Relaxed structures: VFeSb

One point defect at a time was put into VFeSb: V-on-Fe antisite; Sb vacancy. The perfect cell has 36 atoms. Its lattice was held, and the atoms relaxed.

A neutral V-on-Fe antisite in VFeSb (P63/mmc), 36-atom cell, spin-polarized, relaxed in r2SCAN (doubtful):
{"group": "P-62m", "cell": {"a": 7.622, "c": 10.734}, "sites": [["Fe", "1b", 0, 0, 0.5], ["Fe", "2c", "1/3", "2/3", 0], ["Fe", "2d", "1/3", "2/3", 0.5], ["Fe", "6i", 0, 0.6683, 0.2621], ["Sb", "2e", 0, 0, 0.2499], ["Sb", "3f", 0, 0.6579, 0], ["Sb", "3g", 0, 0.6663, 0.5], ["Sb", "4h", "1/3", "2/3", 0.2469], ["V", "1a", 0, 0, 0], ["V", "6i", 0, 0.3326, 0.1262], ["V", "6i", 0, 0.3351, 0.3712]]}

A neutral V-on-Fe antisite in VFeSb (P63/mmc), 36-atom cell, spin-polarized, relaxed in PBEsol (doubtful):
{"group": "P-62m", "cell": {"a": 7.513, "c": 10.394}, "sites": [["Fe", "1a", 0, 0, 0], ["Fe", "2c", "1/3", "2/3", 0], ["Fe", "2d", "1/3", "2/3", 0.5], ["Fe", "6i", 0, 0.3335, 0.2495], ["Sb", "2e", 0, 0, 0.2428], ["Sb", "3f", 0, 0.3321, 0], ["Sb", "3g", 0, 0.3436, 0.5], ["Sb", "4h", "1/3", "2/3", 0.2515], ["V", "1b", 0, 0, 0.5], ["V", "6i", 0, 0.662, 0.1237], ["V", "6i", 0, 0.6725, 0.3781]]}

A neutral Sb vacancy in VFeSb (P63/mmc), 36-atom cell, spin-polarized, relaxed in r2SCAN (doubtful):
{"group": "P-62m", "cell": {"a": 7.622, "c": 10.734}, "sites": [["Fe", "2e", 0, 0, 0.1148], ["Fe", "3f", 0, 0.7332, 0], ["Fe", "3g", 0, 0.6807, 0.5], ["Fe", "4h", "1/3", "2/3", 0.2524], ["Sb", "1b", 0, 0, 0.5], ["Sb", "2c", "1/3", "2/3", 0], ["Sb", "2d", "1/3", "2/3", 0.5], ["Sb", "6i", 0, 0.6919, 0.2546], ["V", "6i", 0, 0.3494, 0.1317], ["V", "6i", 0, 0.3499, 0.3733]]}

A neutral Sb vacancy in VFeSb (P63/mmc), 36-atom cell, spin-polarized, relaxed in PBEsol:
{"group": "P-62m", "cell": {"a": 7.513, "c": 10.394}, "sites": [["Fe", "2e", 0, 0, 0.324], ["Fe", "3f", 0, 0.3304, 0], ["Fe", "3g", 0, 0.2049, 0.5], ["Fe", "4h", "1/3", "2/3", 0.2569], ["Sb", "1a", 0, 0, 0], ["Sb", "2c", "1/3", "2/3", 0], ["Sb", "2d", "1/3", "2/3", 0.5], ["Sb", "6i", 0, 0.3251, 0.2468], ["V", "6i", 0, 0.6615, 0.3734], ["V", "6i", 0, 0.6642, 0.1195]]}
